Crystal record: HfTiSe2Te2 (Cm)

The starting structure is that of HfSe2 (P-3m1), with 1/2 of the Se replaced by Te and 1/2 of the Hf replaced by Ti in one ordered arrangement.

How was it computed?
Structure relaxed by r2SCAN+D3(BJ) in our DFT code. Also run on that structure: vdW-DF-cx (Quantum ESPRESSO). Relaxed separately: the hybrid HSE06+D3(BJ) (our DFT code) and rVV10 (our DFT code).

Computing times, on virtual CPUs of a shared AMD EPYC server
Method | k-points | One run
r2SCAN+D3(BJ) (our DFT code) | 9×6×9 | 3.4 min on 1 CPU
rVV10 (our DFT code) | 9×6×9 | 2.4 min on 1 CPU
vdW-DF-cx (Quantum ESPRESSO) | 9×6×9 | not given
r2SCAN+rVV10 (VASP) | 9×6×9 | not given
MS-PBEl (VASP) | 9×6×9 | not given
HISS (our DFT code) | 5×3×5 | 88 s on 2 CPUs
HSE06+D3(BJ) (our DFT code) | 7×5×7 | 82 s on 6 CPUs
One run is the wall time to compute the 6-atom cell from scratch, at fixed geometry with those k-points, plus any analysis of its bands, orbitals and charges, which differs between methods.

HSE06+D3(BJ) (our DFT code): In tests on layered crystals, this functional made a layer's own lattice about 1% too small, and put the layers about 3% too close. HSE06+D3(BJ) tends to make a metal's bands too wide and its moments too large, so a GGA is often nearer to measurement. The density of states is a broadened average over interpolated bands, and can be 20% or more from the value at the Fermi level itself.

Where are the atoms?
The crystal is monoclinic (Cm). Its primitive cell in POSCAR format:
HfTiSe2Te2
1.0
0 3.7588 0
-3.0503 0 5.771
4.3026 -1.8794 5.7418
Ti Se Te Hf
1 2 2 1
Direct
0.5002 0.5116 0.0004
0.1138 0.5467 0.2277
0.3831 0.939 0.7661
0.637 0.0504 0.274
0.8658 0.4644 0.7316
0.0001 0.9878 0.0003

What is known of its stability?
At 0 K, rVV10 finds no imaginary vibration at the zone centre.

What does the calculation predict?
Property | r2SCAN+D3(BJ) | HSE06+D3(BJ) | rVV10 | vdW-DF-cx
Formation energy (eV/atom) | −1.151 | −1.135 | −0.930 | n/a
Volume per atom (Å³) | 26.53 | 24.40 | 27.14 | n/a
Bulk modulus (GPa) | 30 | n/a | 32 | n/a
Density of states at E_F (states/eV per atom) | 0.22 | 0.13 | 0.30 | 0.28
Shear modulus (GPa) | 21 | n/a | 19 | n/a
Highest phonon at Γ (cm⁻¹) | n/a | n/a | 244 | n/a

It has no band gap in r2SCAN+D3(BJ). It has none in HSE06+D3(BJ) either.